Relaxed structures: Be2Zn2S3Se

In Be2Zn2S3Se, every Be atom was replaced by Ca or Cd. Each began in the structure of Be2Zn2S3Se, and the atoms and the lattice relaxed within its symmetry.

Be2Zn2S3Se (P3m1), relaxed in LDA (Quantum ESPRESSO):
{"group": "P3m1", "cell": {"a": 3.615, "c": 11.948}, "sites": [["Be", "1b", "1/3", "2/3", 0.4897], ["Be", "1c", "2/3", "1/3", 0.2631], ["S", "1b", "1/3", "2/3", 0.2104], ["S", "1b", "1/3", "2/3", 0.662], ["S", "1c", "2/3", "1/3", 0.4376], ["Se", "1a", 0, 0, 0.9331], ["Zn", "1a", 0, 0, 0.7336], ["Zn", "1b", "1/3", "2/3", 0.0205]]}

Be2Zn2S3Se (P3m1), relaxed in SCAN (GPAW):
{"group": "P3m1", "cell": {"a": 3.67, "c": 12.114}, "sites": [["Be", "1b", "1/3", "2/3", 0.4906], ["Be", "1c", "2/3", "1/3", 0.2635], ["S", "1b", "1/3", "2/3", 0.209], ["S", "1b", "1/3", "2/3", 0.663], ["S", "1c", "2/3", "1/3", 0.4375], ["Se", "1a", 0, 0, 0.9333], ["Zn", "1a", 0, 0, 0.7339], ["Zn", "1b", "1/3", "2/3", 0.0192]]}

Ca2Zn2S3Se (P3m1), relaxed in LDA (Quantum ESPRESSO):
{"group": "P3m1", "cell": {"a": 4.028, "c": 13.741}, "sites": [["Ca", "1b", "1/3", "2/3", 0.5172], ["Ca", "1c", "2/3", "1/3", 0.2403], ["S", "1b", "1/3", "2/3", 0.1579], ["S", "1b", "1/3", "2/3", 0.7128], ["S", "1c", "2/3", "1/3", 0.4335], ["Se", "1a", 0, 0, 0.9361], ["Zn", "1a", 0, 0, 0.7607], ["Zn", "1b", "1/3", "2/3", 0.9916]]}

Ca2Zn2S3Se (P3m1), relaxed in SCAN (GPAW):
{"group": "P3m1", "cell": {"a": 4.115, "c": 13.94}, "sites": [["Ca", "1b", "1/3", "2/3", 0.5165], ["Ca", "1c", "2/3", "1/3", 0.2387], ["S", "1b", "1/3", "2/3", 0.1575], ["S", "1b", "1/3", "2/3", 0.7131], ["S", "1c", "2/3", "1/3", 0.433], ["Se", "1a", 0, 0, 0.9371], ["Zn", "1a", 0, 0, 0.7625], ["Zn", "1b", "1/3", "2/3", 0.9915]]}

Cd2Zn2S3Se (P3m1), relaxed in SCAN (GPAW):
{"group": "P3m1", "cell": {"a": 4.004, "c": 13.229}, "sites": [["Cd", "1b", "1/3", "2/3", 0.5087], ["Cd", "1c", "2/3", "1/3", 0.2456], ["S", "1b", "1/3", "2/3", 0.1732], ["S", "1b", "1/3", "2/3", 0.6998], ["S", "1c", "2/3", "1/3", 0.4359], ["Se", "1a", 0, 0, 0.9368], ["Zn", "1a", 0, 0, 0.7517], ["Zn", "1b", "1/3", "2/3", 0.9983]]}
